Relaxed structures from a DFT study of In on Ce's site in CeO2 (Fm-3m)

They can include metastable forms and reference structures, such as a clean host or a free molecule. Learned potentials proposed many of the starting structures, and made any amorphous part.

A periodic cell (Ce19InO40, charge +2, net moment 1 μB), relaxed in DD-RSH-CAM:
60
Lattice="-2.7188 5.4377 8.1565 8.1565 5.4377 2.7188 -8.1565 5.4377 -2.7188" pbc="T T T"
O -4.066 4.085 -1.34
O -4.237 6.841 -1.315
Ce -2.646 2.663 -0.023
Ce 0.005 5.437 0.021
Ce -5.366 5.29 0.095
Ce -2.769 8.091 0.065
In -0.285 10.525 0.052
O -6.804 6.787 1.074
O -4.073 4.048 1.383
O 1.392 3.978 1.392
O -1.369 4.05 1.36
O 4.123 4.159 1.393
O -4.069 6.744 1.414
O 1.375 6.79 1.376
O -1.459 9.4 1.412
O -4.136 9.488 1.369
O 1.314 9.578 1.429
O -1.34 6.746 1.456
Ce 2.74 5.47 2.736
Ce -5.456 8.156 2.691
Ce -2.712 10.88 2.725
Ce -0.113 2.764 2.772
Ce -2.709 5.44 2.761
Ce 0.01 8.141 2.776
O -1.339 4.065 4.072
O 1.323 4.083 4.126
O 6.926 6.727 4.124
O 1.409 6.773 4.081
O 4.15 6.774 4.074
O -4.085 6.853 4.082
O -6.807 9.538 4.1
O -4.103 9.533 4.085
O -1.38 9.535 4.069
O -9.542 9.591 4.085
O -4.094 12.249 4.11
O -1.381 12.247 4.131
O 1.362 9.482 4.156
O -1.341 6.803 4.266
Ce 0.07 5.355 5.412
Ce -2.814 8.259 5.366
Ce -0.026 10.908 5.419
Ce 2.757 8.132 5.468
Ce -5.483 10.899 5.462
Ce -2.75 13.599 5.491
O 1.322 12.281 6.673
O -4.011 6.773 6.79
O 1.361 6.842 6.809
O -4.063 9.498 6.791
O -1.306 9.582 6.786
O 1.442 9.588 6.835
O 4.125 9.55 6.82
O -1.409 12.286 6.839
O -4.159 12.183 6.862
O -1.267 6.925 7.033
Ce 0.218 8.414 8.173
Ce 2.795 10.949 8.171
Ce -0.039 13.638 8.153
O -1.511 6.668 8.27
O 4.016 9.429 9.52
O 1.397 12.273 9.479

A periodic cell (Ce19InO40, charge +1), relaxed in DD-RSH-CAM:
60
Lattice="-2.7188 5.4377 8.1565 8.1565 5.4377 2.7188 -8.1565 5.4377 -2.7188" pbc="T T T"
O -4.045 4.074 -1.331
O -4.219 6.825 -1.295
Ce -2.654 2.664 -0.004
Ce 0.005 5.446 0.028
Ce -2.756 8.119 0.048
In -0.22 10.62 0.039
Ce -5.36 5.305 0.084
O -6.799 6.79 1.063
O 1.38 3.983 1.411
O -4.079 4.059 1.381
O -1.371 4.077 1.372
O 4.103 4.126 1.377
O -4.065 6.764 1.436
O -1.352 6.777 1.423
O 1.365 6.777 1.392
O -4.109 9.495 1.367
O -1.418 9.45 1.396
O 1.354 9.553 1.442
Ce 2.73 5.45 2.738
Ce -5.437 8.173 2.711
Ce -2.7 10.885 2.735
Ce -0.104 2.782 2.78
Ce -2.704 5.46 2.766
Ce 0.007 8.15 2.765
O -1.338 4.076 4.086
O 1.344 4.084 4.144
O -4.078 6.841 4.11
O 1.4 6.782 4.101
O 4.135 6.779 4.075
O -6.811 9.534 4.118
O -4.107 9.535 4.089
O -1.373 9.533 4.083
O -9.525 9.558 4.084
O -4.059 12.251 4.1
O -1.348 6.805 4.175
O 6.887 6.768 4.164
O 1.363 9.493 4.152
O -1.361 12.251 4.154
Ce -2.784 8.218 5.428
Ce -0.019 10.901 5.429
Ce 0.047 5.392 5.465
Ce 2.757 8.139 5.468
Ce -5.456 10.889 5.462
Ce -2.733 13.608 5.497
O 1.336 12.271 6.673
O -4.063 6.782 6.808
O 1.421 6.82 6.83
O -1.263 6.93 6.775
O -4.051 9.497 6.808
O 4.113 9.547 6.825
O -1.32 9.621 6.808
O 1.414 9.557 6.822
O -4.143 12.201 6.84
O -1.4 12.296 6.858
Ce 0.15 8.326 8.135
O -1.483 6.706 8.167
Ce 2.764 10.921 8.175
Ce -0.04 13.638 8.166
O 4.035 9.461 9.532
O 1.375 12.253 9.483

A periodic cell (Ce19InO40, net moment 1 μB), relaxed in DD-RSH-CAM:
60
Lattice="-2.7188 5.4377 8.1565 8.1565 5.4377 2.7188 -8.1565 5.4377 -2.7188" pbc="T T T"
O -6.859 6.61 -1.419
O -4.1 6.902 -1.313
Ce -2.733 2.716 0.008
Ce 0.002 5.426 0.011
Ce -5.412 5.51 0.033
Ce -2.683 8.189 -0.026
O 1.328 3.943 1.34
O -4.086 4.023 1.332
O -6.765 6.887 1.308
O -1.127 9.651 1.282
O -1.364 4.204 1.382
O 4.029 4.178 1.385
O -4.084 6.739 1.401
O 1.374 6.689 1.378
O -1.37 6.907 1.352
O -3.945 9.455 1.39
O 1.451 9.345 1.472
Ce -0.02 2.702 2.711
Ce -2.732 5.431 2.72
Ce 2.708 5.436 2.715
Ce -5.41 8.179 2.714
Ce -2.697 10.917 2.711
Ce -0.081 8.114 2.761
O -1.402 6.707 4.048
O 3.999 6.733 4.049
O -6.843 9.429 4.042
O -1.408 9.425 4.04
O -1.321 3.989 4.143
O 1.434 4.157 4.073
O -4.106 6.875 4.129
O 1.289 6.87 4.128
O -4.131 9.594 4.093
O 1.347 9.592 4.104
O -1.318 12.137 4.111
O -4.026 12.314 4.05
O 6.657 6.979 4.196
O -9.581 9.634 4.207
Ce 2.712 8.161 5.431
Ce -5.436 10.864 5.444
Ce 0.006 10.868 5.428
Ce -2.73 13.597 5.448
Ce -0.007 5.454 5.46
Ce -2.736 8.14 5.459
O -1.265 6.949 6.706
O 4.095 9.593 6.746
O 1.349 12.167 6.749
O 1.412 6.711 6.832
O -4.084 9.398 6.818
O 1.369 9.431 6.823
O -6.819 9.606 6.771
O -1.363 9.632 6.785
O -4.075 12.107 6.792
O -1.353 12.335 6.801
O -4.017 6.667 6.861
In -2.712 5.514 8.09
Ce -0.01 8.151 8.144
Ce 0.046 13.549 8.07
Ce 2.733 10.857 8.172
O 3.956 9.341 9.384
O 1.409 12.32 9.463

A periodic cell (Ce19InO40, charge -1), relaxed in DD-RSH-CAM:
60
Lattice="-2.7188 5.4377 8.1565 8.1565 5.4377 2.7188 -8.1565 5.4377 -2.7188" pbc="T T T"
O -6.801 6.791 -1.366
In 0.001 0.001 0.001
Ce -2.698 2.695 0
Ce -5.451 5.435 -0.024
Ce 0.001 5.438 0.001
Ce -2.698 8.182 0
O -4.075 4.073 1.363
O -1.357 4.083 1.359
O 1.359 4.076 1.358
O 4.079 4.083 1.367
O -6.795 6.796 1.352
O -4.076 6.799 1.365
O -1.356 6.802 1.357
O 1.358 6.795 1.36
O 4.081 6.798 1.364
O -4.071 9.518 1.361
O -1.354 9.524 1.355
O 1.363 9.509 1.365
Ce 0 2.696 2.7
Ce -2.722 5.439 2.715
Ce 2.715 5.437 2.725
Ce -5.437 8.157 2.718
Ce -0.001 8.185 2.702
Ce -2.694 10.879 2.706
O -1.363 4.079 4.083
O 1.365 4.078 4.078
O -4.079 6.796 4.083
O -1.365 6.793 4.078
O 1.362 6.803 4.076
O 4.08 6.793 4.078
O 6.795 6.805 4.084
O -9.522 9.523 4.084
O -6.8 9.518 4.077
O -4.083 9.515 4.08
O -1.356 9.518 4.078
O 1.361 9.52 4.079
O -4.079 12.241 4.081
O -1.35 12.233 4.08
Ce 2.72 8.156 5.439
Ce -5.433 10.876 5.434
Ce 0.007 10.876 5.442
Ce -0.023 5.44 5.454
Ce -2.718 8.13 5.456
Ce -2.718 13.618 5.459
O -4.073 6.791 6.804
O -1.355 6.807 6.792
O 1.359 6.793 6.799
O -6.795 9.52 6.791
O -4.073 9.512 6.798
O -1.36 9.521 6.799
O 1.36 9.512 6.796
O 4.081 9.521 6.8
O -6.799 12.235 6.794
O -4.075 12.23 6.8
O -1.359 12.239 6.802
O 1.358 12.239 6.793
Ce -0.017 8.132 8.157
Ce 2.735 10.876 8.181
Ce -0.018 13.623 8.158
O 4.073 9.508 9.511

A periodic cell (Ce19InO40, net moment 1 μB), relaxed in DD-RSH-CAM:
60
Lattice="-2.7188 5.4377 8.1565 8.1565 5.4377 2.7188 -8.1565 5.4377 -2.7188" pbc="T T T"
O -4.085 4.072 -1.353
O -6.78 6.835 -1.33
In -0.079 0.094 0.013
Ce -2.705 2.707 0.022
Ce 0.015 5.433 0.008
Ce -5.407 5.496 -0.02
Ce -2.699 8.184 -0.01
O 1.331 9.554 1.137
O -1.36 6.791 1.346
O -4.067 4.082 1.374
O -1.353 4.077 1.433
O 1.355 4.095 1.352
O -6.79 6.804 1.381
O -4.083 6.788 1.361
O 1.373 6.809 1.381
O -4.077 9.512 1.352
O -1.38 9.502 1.38
Ce 0.015 2.705 2.73
Ce -2.725 5.429 2.738
Ce 2.716 5.422 2.72
Ce -5.429 8.163 2.722
Ce -0.056 8.15 2.691
Ce -2.702 10.868 2.71
O 1.366 9.519 3.918
O -1.35 6.807 4.043
O 1.376 4.085 4.065
O -4.066 6.792 4.088
O 1.346 6.793 4.107
O 4.074 6.796 4.084
O 6.794 6.8 4.079
O -6.813 9.499 4.061
O -4.092 9.52 4.093
O -1.356 9.507 4.09
O -1.355 12.219 4.057
O -4.077 12.253 4.09
O -1.364 4.081 4.244
O -9.56 9.561 4.319
Ce 2.719 8.167 5.41
Ce -5.438 10.861 5.44
Ce -0.001 10.87 5.42
Ce -2.769 13.564 5.449
Ce 0.025 5.493 5.452
Ce -2.716 8.141 5.464
O 1.357 9.502 6.719
O -4.06 6.772 6.806
O -1.32 6.841 6.754
O 1.38 6.783 6.807
O -4.078 9.495 6.833
O -1.365 9.537 6.805
O 4.078 9.51 6.783
O -6.786 12.234 6.793
O -4.072 12.202 6.794
O -1.341 12.246 6.778
O 1.378 12.222 6.804
Ce -0.023 8.145 8.147
Ce 2.743 10.851 8.167
Ce 0.053 13.544 8.16
O 1.347 9.517 9.498
O 4.043 9.465 9.478
O 1.388 12.226 9.523

A periodic cell (Ce19InO40, charge +3), relaxed in DD-RSH-CAM:
60
Lattice="-2.7188 5.4377 8.1565 8.1565 5.4377 2.7188 -8.1565 5.4377 -2.7188" pbc="T T T"
O -4.223 4.017 -1.287
O -4.092 6.756 -1.325
O -6.799 6.842 -1.239
Ce 0.016 5.421 0.019
In -0.064 0.57 0.086
Ce -2.759 2.754 0.057
Ce -5.376 5.549 0.109
Ce -2.718 8.086 0.099
O -1.282 4.038 1.434
O 1.513 4.146 1.364
O -1.382 6.69 1.39
O 4.066 6.722 1.368
O -4.08 6.831 1.373
O 1.35 6.916 1.401
O -1.43 9.389 1.449
O -4.119 9.536 1.358
O -4.052 4.123 1.459
O -6.788 6.797 1.458
Ce -5.457 8.185 2.743
Ce -2.721 10.806 2.669
Ce 0.032 2.749 2.791
Ce -2.692 5.38 2.799
Ce 2.718 5.451 2.769
Ce -0.137 8.081 2.761
O 1.339 9.507 3.779
O -4.089 12.142 4.048
O -1.355 12.192 4.038
O 1.352 4.09 4.093
O -4.039 6.733 4.07
O -1.35 6.802 4.099
O 1.332 6.76 4.142
O 4.035 6.835 4.071
O 6.709 6.818 4.119
O -4.172 9.45 4.119
O -6.96 9.483 4.095
O -1.409 9.501 4.137
O -1.366 4.059 4.22
Ce -2.752 13.347 5.283
Ce 0.043 5.513 5.442
Ce 2.715 8.134 5.429
Ce -0.03 10.819 5.404
Ce -2.764 8.182 5.473
Ce -5.508 10.847 5.479
O 1.305 9.501 6.67
O -1.327 6.815 6.829
O 1.381 6.801 6.833
O -4.149 6.881 6.787
O -1.417 9.494 6.837
O -1.303 12.185 6.76
O -4.089 12.317 6.785
O 4.031 9.407 6.896
O -4.154 9.597 6.858
O 1.436 12.188 6.851
O -1.777 14.957 6.975
Ce 0.038 8.161 8.148
Ce 2.752 10.905 8.082
Ce 0.142 13.376 8.199
O -1.485 15.106 8.337
O 1.735 9.457 9.459
O 4.989 9.706 9.577

A periodic cell (Ce19InO40, net moment 1 μB), relaxed in HSE06:
60
Lattice="-2.7188 5.4377 8.1565 8.1565 5.4377 2.7188 -8.1565 5.4377 -2.7188" pbc="T T T"
O -4.183 4.102 -1.375
O -6.837 6.744 -1.396
O -4.087 6.825 -1.341
Ce -2.706 8.133 -0.064
Ce -2.727 2.702 0.021
Ce -0.006 5.432 0.01
Ce -5.459 5.467 0.021
O -4.076 4.059 1.346
O -6.8 6.812 1.338
O -1.004 9.653 1.254
O 1.338 4.032 1.351
O 4.029 4.097 1.377
O -1.358 4.159 1.358
O 1.382 6.744 1.38
O -4.103 6.776 1.372
O -1.377 6.874 1.361
O -3.866 9.498 1.37
O 1.245 9.46 1.393
Ce -0.009 2.708 2.704
Ce -2.726 5.437 2.71
Ce 2.736 5.428 2.716
Ce -5.415 8.159 2.722
Ce -0.002 8.107 2.772
Ce -2.704 10.945 2.756
O -1.39 9.477 4.042
O -1.321 4.043 4.092
O 1.463 4.09 4.075
O -4.091 6.834 4.107
O -1.384 6.75 4.076
O 1.33 6.805 4.106
O 4.017 6.773 4.079
O -6.828 9.478 4.071
O 1.363 9.532 4.104
O -9.557 9.578 4.108
O -4.121 9.555 4.088
O -1.343 12.2 4.13
O -4.055 12.263 4.07
O 6.682 6.93 4.188
Ce 0 5.433 5.449
Ce -2.73 8.15 5.449
Ce 2.717 8.164 5.446
Ce -5.459 10.855 5.438
Ce 0.001 10.875 5.444
Ce -2.726 13.618 5.455
O -1.299 6.872 6.747
O 1.388 6.759 6.816
O -4.129 9.448 6.799
O 1.354 9.489 6.813
O -1.381 9.568 6.787
O 4.097 9.553 6.763
O -4.079 12.157 6.795
O 1.351 12.213 6.775
O -1.363 12.283 6.82
O -4.015 6.71 6.858
In -2.631 5.532 8.063
Ce -0.012 13.572 8.123
Ce -0.018 8.152 8.151
Ce 2.728 10.855 8.177
O 3.972 9.392 9.42
O 1.396 12.252 9.503
